Relaxed structures: ZnCdGe2P2As2

Shear strain was applied to ZnCdGe2P2As2 between [010] and [100]. The strain is the decrease of the right angle between them, in hundredths of a radian. Indices refer to the conventional cell of the ordered crystal (C2). Only the atoms relaxed in the strained cells.

ZnCdGe2P2As2 (C2), relaxed in HSE06 (VASP):
{"group": "C2", "cell": {"a": 8.07, "b": 11.063, "c": 5.686, "beta": 134.59}, "sites": [["As", "4c", 0.2394, 0.2359, 0.0025], ["Cd", "2a", 0, 0.874, 0], ["Ge", "2a", 0, 0.3692, 0], ["Ge", "2b", 0, 0.613, 0.5], ["P", "4c", 0.2255, 0.4953, 0.4644], ["Zn", "2b", 0, 0.108, 0.5]]}

ZnCdGe2P2As2 (C2), +1.5% shear strain between [010] and [100], relaxed in HSE06 (VASP):
8
Lattice="-5.5315 0.0026 -4.0493 -5.5322 -0.0863 4.0493 5.5619 4.0767 0.0012" pbc="T T T"
P -1.32 3.021 -3.825
As -4.198 1.111 -1.934
Ge -2.713 3.034 -1.943
P -1.314 3.088 -0.064
Ge -5.562 0.974 0.078
Zn -0.086 1.012 0.083
As -4.208 0.874 2.096
Cd -2.661 2.979 2.102

ZnCdGe2P2As2 (C2), +1.5% shear strain between [010] and [100], relaxed in PBEsol (GPAW):
8
Lattice="-5.5368 0.0037 -4.0193 -5.5375 -0.0868 4.0193 5.5671 4.0442 0" pbc="T T T"
P -1.32 3.022 -3.816
As -4.205 1.077 -1.951
Ge -2.722 3.011 -1.929
P -1.314 3.039 -0.046
Ge -5.559 0.965 0.077
Zn -0.102 1.001 0.082
As -4.213 0.895 2.111
Cd -2.648 2.956 2.087

ZnCdGe2P2As2 (C2), +1.5% shear strain between [010] and [100], relaxed in r2SCAN (VASP):
8
Lattice="-5.535 0.0025 -4.0408 -5.5356 -0.086 4.0408 5.5653 4.0634 0.0012" pbc="T T T"
P -1.317 3.024 -3.82
As -4.205 1.1 -1.944
Ge -2.717 3.024 -1.939
P -1.312 3.066 -0.062
Ge -5.562 0.97 0.078
Zn -0.095 1.01 0.085
As -4.215 0.878 2.106
Cd -2.653 2.969 2.098

ZnCdGe2P2As2 (C2), +3% shear strain between [010] and [100], relaxed in HSE06 (VASP):
8
Lattice="-5.5312 -0.0393 -4.0494 -5.5325 -0.1281 4.0493 5.5919 4.1186 0.0012" pbc="T T T"
P -1.301 3.017 -3.825
As -4.186 1.086 -1.933
Ge -2.689 3.01 -1.941
P -1.289 3.085 -0.064
Ge -5.554 0.928 0.075
Zn -0.079 1.004 0.086
As -4.205 0.849 2.096
Cd -2.639 2.946 2.1

ZnCdGe2P2As2 (C2), +3% shear strain between [010] and [100], relaxed in PBEsol (GPAW):
8
Lattice="-5.5364 -0.0378 -4.0193 -5.5378 -0.1283 4.0193 5.5972 4.0857 0" pbc="T T T"
P -1.3 3.018 -3.817
As -4.193 1.053 -1.951
Ge -2.698 2.988 -1.928
P -1.289 3.036 -0.046
Ge -5.551 0.92 0.074
Zn -0.095 0.993 0.085
As -4.21 0.87 2.112
Cd -2.626 2.922 2.084

ZnCdGe2P2As2 (C2), +3% shear strain between [010] and [100], relaxed in r2SCAN (VASP):
8
Lattice="-5.5346 -0.0392 -4.0408 -5.536 -0.1277 4.0408 5.5953 4.1051 0.0012" pbc="T T T"
P -1.298 3.02 -3.821
As -4.193 1.076 -1.943
Ge -2.693 3.001 -1.938
P -1.287 3.063 -0.062
Ge -5.554 0.926 0.075
Zn -0.087 1.001 0.088
As -4.212 0.853 2.107
Cd -2.632 2.935 2.095

ZnCdGe2P2As2 (C2), +4.5% shear strain between [010] and [100], relaxed in HSE06 (VASP):
8
Lattice="-5.5309 -0.0812 -4.0494 -5.5329 -0.17 4.0493 5.6218 4.1604 0.0012" pbc="T T T"
P -1.281 3.013 -3.826
As -4.174 1.061 -1.933
Ge -2.665 2.986 -1.939
P -1.264 3.081 -0.063
Ge -5.545 0.883 0.073
Zn -0.072 0.997 0.088
As -4.202 0.823 2.097
Cd -2.618 2.912 2.098

ZnCdGe2P2As2 (C2), +4.5% shear strain between [010] and [100], relaxed in PBEsol (GPAW):
8
Lattice="-5.5361 -0.0793 -4.0193 -5.5381 -0.1698 4.0193 5.6272 4.1273 0" pbc="T T T"
P -1.28 3.014 -3.818
As -4.181 1.03 -1.951
Ge -2.673 2.964 -1.926
P -1.264 3.033 -0.045
Ge -5.542 0.874 0.072
Zn -0.089 0.984 0.088
As -4.208 0.845 2.113
Cd -2.605 2.889 2.082

ZnCdGe2P2As2 (C2), +4.5% shear strain between [010] and [100], relaxed in r2SCAN (VASP):
8
Lattice="-5.5343 -0.0809 -4.0408 -5.5363 -0.1694 4.0408 5.6253 4.1468 0.0012" pbc="T T T"
P -1.277 3.015 -3.821
As -4.182 1.051 -1.944
Ge -2.669 2.977 -1.936
P -1.262 3.059 -0.061
Ge -5.545 0.881 0.073
Zn -0.08 0.993 0.089
As -4.209 0.827 2.108
Cd -2.611 2.902 2.093
